WGe2SiO8 (C2/m)

WGe2SiO8 was modelled from SnGe2SiO8 (C2/m; itself made from SnO2 by substitution) by replacing Sn by W.

Structure relaxed by LDA in a DFT program. Relaxed separately: the machine-learned potential SevenNet-0+D3(BJ) and r2SCAN.

Computing times, on virtual CPUs of a shared Intel Xeon (Granite Rapids) server
Method | k-points | One run
LDA | 6×6×6 | 80 s on 1 CPU
r2SCAN | 6×6×6 | 56 s on 1 CPU
SevenNet-0+D3(BJ) | n/a | under 1 s on 1 CPU
One run is the wall time to compute the 12-atom cell from scratch, at fixed geometry with those k-points, plus any analysis of its bands, orbitals and charges, which differs between methods.

Spin-orbit coupling is left out of the properties listed below, though the crystal holds W.

The crystal is monoclinic (C2/m). Its primitive cell in extended XYZ format, in Å:
12
Lattice="1.971 -4.8542 0.0086 5.239 0.0275 0.0086 -0.0553 0.037 4.3662" pbc="T T T"
O 6.116 -4.094 3.623
O 1.039 -0.695 0.761
O 5.008 -1.751 3.02
O 3.627 -0.827 1.363
O 2.459 -1.646 3.444
O 4.696 -3.144 0.94
O 3.527 -3.963 3.02
O 2.147 -3.039 1.363
Si 3.577 -2.395 2.192
Ge 0.986 -2.427 0.004
Ge 2.62 0.014 0.004
W -0.028 0.018 2.183

Si has 6 O at 1.77 to 1.84 Å; Ge has 6 O at 1.89 to 1.94 Å; W has 6 O at 1.92 to 1.99 Å.

At 0 K, LDA finds no imaginary vibration at the zone centre.

Property | Method and value
Band gap (eV) | LDA gives 0.00, r2SCAN gives 0.18
Formation energy (eV/atom) | LDA gives −2.236, r2SCAN gives −2.011
Volume per atom (Å³) | LDA gives 9.27, SevenNet-0+D3(BJ) gives 9.78, r2SCAN gives 9.42
Bulk modulus (GPa) | LDA gives 254, SevenNet-0+D3(BJ) gives 216
Shear modulus (GPa) | LDA gives 154, SevenNet-0+D3(BJ) gives 106
Highest TO phonon at Γ (cm⁻¹) | LDA gives 814, SevenNet-0+D3(BJ) gives 815

It has no band gap in LDA.